Relaxed structures: ScZr2Ni2

Films of ScZr2Ni2 with (100) faces were cut to different thicknesses. Each has the bulk's composition, and bare surfaces. Indices refer to the conventional cell of the ordered crystal (P4/mbm). The in-plane lattice was held at the bulk's, and all atoms relaxed.

ScZr2Ni2 (P4/mbm), relaxed in r2SCAN+rVV10:
{"group": "P4/mbm", "cell": {"a": 7.306, "c": 3.279}, "sites": [["Ni", "4g", 0.1241, 0.3759, 0], ["Sc", "2a", 0, 0, 0], ["Zr", "4h", 0.1667, 0.6667, 0.5]]}

The (100) surface of ScZr2Ni2 (P4/mbm), 3.6 Å film, relaxed in r2SCAN:
5
Lattice="7.3291 0 0 0 3.2898 0 0 0 15.4287" pbc="T T F"
Zr 6.424 1.645 6.49
Ni 1.138 0 7.128
Sc 3.665 0 7.714
Ni 6.191 0 8.3
Zr 0.906 1.645 8.939

The (100) surface of ScZr2Ni2 (P4/mbm), 3.6 Å film, relaxed in PBEsol:
5
Lattice="7.2533 0 0 0 3.2653 0 0 0 15.4287" pbc="T T F"
Zr 6.328 1.633 6.508
Ni 1.12 0 7.105
Sc 3.627 0 7.714
Ni 6.133 0 8.323
Zr 0.925 1.633 8.92

The (100) surface of ScZr2Ni2 (P4/mbm), 3.6 Å film, relaxed in r2SCAN+rVV10:
5
Lattice="7.3063 0 0 0 3.2788 0 0 0 15.4287" pbc="T T F"
Zr 6.409 1.639 6.483
Ni 1.135 0 7.129
Sc 3.653 0 7.714
Ni 6.171 0 8.299
Zr 0.897 1.639 8.946

The (100) surface of ScZr2Ni2 (P4/mbm), 7.3 Å film, relaxed in r2SCAN:
10
Lattice="7.3291 0 0 0 3.2898 0 0 0 19.0553" pbc="T T F"
Zr 6.266 1.645 6.756
Ni 0.92 0 7.045
Sc 3.544 0 7.419
Ni 6.424 0 8.671
Zr 1.168 1.645 9.163
Zr 4.833 1.645 9.892
Ni 2.76 0 10.384
Sc 7.209 0 11.637
Ni 4.584 0 12.01
Zr 2.602 1.645 12.299

The (100) surface of ScZr2Ni2 (P4/mbm), 7.3 Å film, relaxed in PBEsol:
10
Lattice="7.2533 0 0 0 3.2653 0 0 0 19.0553" pbc="T T F"
Zr 6.187 1.633 6.764
Ni 0.915 0 7.045
Sc 3.513 0 7.459
Ni 6.358 0 8.667
Zr 1.16 1.633 9.154
Zr 4.787 1.633 9.901
Ni 2.732 0 10.388
Sc 7.139 0 11.596
Ni 4.542 0 12.011
Zr 2.56 1.633 12.292

The (100) surface of ScZr2Ni2 (P4/mbm), 7.3 Å film, relaxed in r2SCAN+rVV10:
10
Lattice="7.3063 0 0 0 3.2788 0 0 0 19.0553" pbc="T T F"
Zr 6.248 1.639 6.748
Ni 0.919 0 7.045
Sc 3.532 0 7.422
Ni 6.403 0 8.669
Zr 1.163 1.639 9.163
Zr 4.816 1.639 9.892
Ni 2.75 0 10.386
Sc 7.185 0 11.633
Ni 4.572 0 12.01
Zr 2.595 1.639 12.307

The (100) surface of ScZr2Ni2 (P4/mbm), 10.9 Å film, relaxed in r2SCAN+rVV10:
15
Lattice="7.3063 0 0 0 3.2788 0 0 0 22.6819" pbc="T T F"
Zr 6.241 1.639 6.852
Ni 0.936 0 6.996
Sc 3.604 0 7.288
Ni 6.445 0 8.743
Zr 1.44 1.639 8.94
Zr 4.683 1.639 9.919
Ni 2.701 0 10.515
Sc 0 0 11.341
Ni 4.606 0 12.167
Zr 2.624 1.639 12.763
Zr 5.866 1.639 13.742
Ni 0.861 0 13.939
Sc 3.702 0 15.394
Ni 6.37 0 15.686
Zr 1.065 1.639 15.83

The (100) surface of ScZr2Ni2 (P4/mbm), 14.5 Å film, relaxed in r2SCAN:
20
Lattice="7.3291 0 0 0 3.2898 0 0 0 26.3085" pbc="T T F"
Zr 6.249 1.645 6.794
Ni 0.921 0 6.956
Sc 3.602 0 7.299
Ni 6.442 0 8.683
Zr 1.4 1.645 8.927
Zr 4.71 1.645 9.911
Ni 2.726 0 10.446
Sc 7.26 0 11.291
Ni 4.574 0 12.201
Zr 2.426 1.645 12.56
Zr 6.091 1.645 13.748
Ni 0.91 0 14.107
Sc 3.595 0 15.017
Ni 6.391 0 15.863
Zr 1.045 1.645 16.398
Zr 5.065 1.645 17.382
Ni 2.777 0 17.626
Sc 7.267 0 19.009
Ni 4.585 0 19.353
Zr 2.584 1.645 19.514

The (100) surface of ScZr2Ni2 (P4/mbm), 14.5 Å film, relaxed in PBEsol:
20
Lattice="7.2533 0 0 0 3.2653 0 0 0 26.3085" pbc="T T F"
Zr 6.174 1.633 6.835
Ni 0.914 0 7.001
Sc 3.56 0 7.384
Ni 6.379 0 8.716
Zr 1.374 1.633 8.984
Zr 4.675 1.633 9.94
Ni 2.712 0 10.473
Sc 7.179 0 11.322
Ni 4.525 0 12.207
Zr 2.401 1.633 12.558
Zr 6.027 1.633 13.75
Ni 0.898 0 14.101
Sc 3.552 0 14.987
Ni 6.338 0 15.836
Zr 1.049 1.633 16.368
Zr 5.001 1.633 17.325
Ni 2.753 0 17.593
Sc 7.187 0 18.924
Ni 4.541 0 19.307
Zr 2.548 1.633 19.474

The (100) surface of ScZr2Ni2 (P4/mbm), 14.5 Å film, relaxed in r2SCAN+rVV10:
20
Lattice="7.3063 0 0 0 3.2788 0 0 0 26.3085" pbc="T T F"
Zr 6.23 1.639 6.798
Ni 0.92 0 6.967
Sc 3.588 0 7.314
Ni 6.423 0 8.692
Zr 1.391 1.639 8.943
Zr 4.7 1.639 9.919
Ni 2.719 0 10.453
Sc 7.235 0 11.299
Ni 4.56 0 12.204
Zr 2.418 1.639 12.561
Zr 6.071 1.639 13.747
Ni 0.907 0 14.105
Sc 3.582 0 15.009
Ni 6.373 0 15.855
Zr 1.047 1.639 16.39
Zr 5.044 1.639 17.365
Ni 2.77 0 17.617
Sc 7.241 0 18.995
Ni 4.573 0 19.342
Zr 2.577 1.639 19.51
